Crystal record: YbAu3B2 (P6/mmm)

YbAu3B2 was derived from YbRh3B2 (P6/mmm) by replacing Rh by Au.

VASP relaxed the cell in r2SCAN, with PBE PAW potentials (B, Yb_2, Au), a 520 eV cutoff, Gaussian smearing of 0.1 eV. A copy was also relaxed with PBEsol (VASP) and the machine-learned potential MACE-MPA-0.

Computing times, on virtual CPUs of a shared Intel Xeon server
Method | k-points | One run
r2SCAN (VASP) | 8×8×13 | 2.5 min on 1 CPU
PBEsol (VASP) | 8×8×13 | 59 s on 1 CPU
MS2 (VASP) | 8×8×13 | 2.8 min on 1 CPU
HSE06 (VASP) | 6×6×10 | 5.5 min on 16 CPUs
MACE-MPA-0 | n/a | under 1 s on 1 CPU
One run is the wall time to compute the 6-atom cell from scratch, at fixed geometry with those k-points, plus any analysis of its bands, orbitals and charges, which differs between methods. HSE06 (VASP) takes its exact exchange from every second k-point along each axis.

A machine-learned potential finds that this structure, once disturbed, distorts and gains at least 291 meV per atom. r2SCAN: The 4f electrons are frozen in the core as in Yb2+, so there are no 4f levels or moments. PBEsol: The 4f electrons are frozen in the core as in Yb2+, so there are no 4f levels or moments. r2SCAN (VASP): With the Yb_2 pseudopotential, volumes can be far from those in all-electron runs with the same functional: YbO's is 5% smaller and YbF2's over 10% smaller, while YbS's is 4% larger. PBEsol (VASP): With the Yb_2 pseudopotential, volumes can be far from those in all-electron runs with the same functional: YbO's is 5% smaller and YbF2's over 10% smaller, while YbS's is 4% larger. The density of states is a broadened average over interpolated bands, and can be 20% or more from the value at the Fermi level itself.

data_YbAu3B2
_symmetry_space_group_name_H-M 'P6/mmm'
_symmetry_Int_Tables_number 191
_cell_length_a 5.733
_cell_length_b 5.733
_cell_length_c 3.231
_cell_angle_alpha 90
_cell_angle_beta 90
_cell_angle_gamma 120
loop_
_atom_site_label
_atom_site_fract_x
_atom_site_fract_y
_atom_site_fract_z
B1 0.3333 0.6667 0
Au1 0 0.5 0.5
Yb1 0 0 0

At 0 K, PBEsol finds it unstable, with imaginary vibration at the zone centre (down to 32i cm⁻¹). In r2SCAN it is unstable against its elements.

Property | r2SCAN | PBEsol | MACE-MPA-0
Formation energy (eV/atom) | 0.089 | 0.054 | 0.118
Volume per atom (Å³) | 15.33 | 15.00 | 16.09
Bulk modulus (GPa) | n/a | 153 | 117
Density of states at E_F (states/eV per atom) | 0.39 | 0.41 | n/a

It has no band gap in r2SCAN. It has none in HSE06 either. In ABINIT, PBEsol gives a formation energy of 0.157 eV/atom (while in VASP it gives 0.054 eV/atom) and a density of states at E_F of 1.48 states/eV per atom (while in VASP it gives 0.41 states/eV per atom).